Crystal record: CdZn3SnO6 (R3m)

The starting structure is that of Zn3In2O6 (R3m), with In replaced by equal parts of Cd and Sn in one ordered arrangement.

How was it computed?
Structure relaxed by r2SCAN in our DFT code. Relaxed separately: the hybrid HSE06 (our DFT code) and PBEsol (our DFT code).

Computing times, on virtual CPUs of a shared AMD EPYC server
Method | k-points | One run
r2SCAN (our DFT code) | 8×8×8 | 2 min on 1 CPU
PBEsol (our DFT code) | 8×8×8 | 64 s on 1 CPU
r2SCAN+D3(BJ) (our DFT code) | 8×8×8 | 64 s on 1 CPU
HSE06 (our DFT code) | 5×5×5 | 71 s on 2 CPUs
PBEsol0+SOC (our DFT code) | 5×5×5 | 2.6 min on 8 CPUs
One run is the wall time to compute the 11-atom cell from scratch, at fixed geometry with those k-points, plus any analysis of its bands, orbitals and charges, which differs between methods. Semilocal runs correct the energies, forces and stresses of HSE06 (our DFT code) and PBEsol0+SOC (our DFT code) for a coarse k-mesh, and a single run's time leaves them out.

The HSE06 k-mesh is coarse, which can put its gap about 0.05 eV off.

Where are the atoms?
{"space_group": "R3m (No. 160, hexagonal axes)", "abc_angstrom": [3.382, 3.382, 41.859], "angles": [90, 90, 120], "sites": [["O", "3a", 0, 0, 0.0758], ["O", "3a", 0, 0, 0.9357], ["O", "3a", 0, 0, 0.8167], ["O", "3a", 0, 0, 0.2089], ["O", "3a", 0, 0, 0.6831], ["O", "3a", 0, 0, 0.3098], ["Zn", "3a", 0, 0, 0.7306], ["Zn", "3a", 0, 0, 0.2565], ["Zn", "3a", 0, 0, 0.8639], ["Cd", "3a", 0, 0, 0.1296], ["Sn", "3a", 0, 0, 0.9894]]}

What does the calculation predict?
Property | r2SCAN | HSE06 | PBEsol
Band gap (eV) | 0.31 | 1.48 | 0.00
Formation energy (eV/atom) | −1.487 | −1.356 | −1.349
Volume per atom (Å³) | 12.56 | 12.62 | 12.55
Bulk modulus (GPa) | n/a | n/a | 138
Harmonic-mean electron mass (m_e) | 0.122 | 0.222 | n/a
Harmonic-mean hole mass (m_e) | 0.40 | 0.80 | n/a

In r2SCAN the valence edge is mainly O p and Zn d. The hybrid PBEsol0+SOC in our DFT code disagrees on the band gap, giving 2.11 eV. VdW-DF2 in the program VASP disagrees on the volume per atom, giving 13.92 Å³.

What is known of its stability?
At 0 K, r2SCAN finds no imaginary vibration at the zone centre.